Relaxed structures: Sc2MnCuGa4

In Sc2MnCuGa4, every Ga atom was replaced by Si, Cd or Pb. Each began in the structure of Sc2MnCuGa4, and the atoms and the lattice relaxed within its symmetry.

Sc2MnCuSi4 (Amm2), relaxed in PBEsol (VASP):
{"group": "Amm2", "cell": {"a": 6.16, "b": 3.9, "c": 9.439}, "sites": [["Cu", "2b", 0.5, 0, 0.8665], ["Mn", "2a", 0, 0, 0.2797], ["Sc", "2a", 0, 0, 0.9985], ["Sc", "2b", 0.5, 0, 0.1494], ["Si", "4c", 0.1918, 0, 0.7074], ["Si", "4c", 0.2991, 0, 0.4431]]}

Sc2MnCuCd4 (Amm2), spin-polarized, relaxed in PBEsol (VASP):
{"group": "Amm2", "cell": {"a": 8.888, "b": 3.239, "c": 10.389}, "sites": [["Cd", "4c", 0.224, 0, 0.7098], ["Cd", "4c", 0.2863, 0, 0.439], ["Cu", "2b", 0.5, 0, 0.8347], ["Mn", "2a", 0, 0, 0.3108], ["Sc", "2a", 0, 0, 0.0293], ["Sc", "2b", 0.5, 0, 0.1227]]}

Sc2MnCuSi4 (Amm2), held on the lattice of Sc2MnCuGa4, spin-polarized, relaxed in PBEsol (VASP):
{"group": "Amm2", "cell": {"a": 6.368, "b": 4.077, "c": 9.722}, "sites": [["Cu", "2b", 0.5, 0, 0.868], ["Mn", "2a", 0, 0, 0.2784], ["Sc", "2a", 0, 0, 0.9984], ["Sc", "2b", 0.5, 0, 0.1514], ["Si", "4c", 0.1892, 0, 0.7088], ["Si", "4c", 0.2984, 0, 0.4407]]}
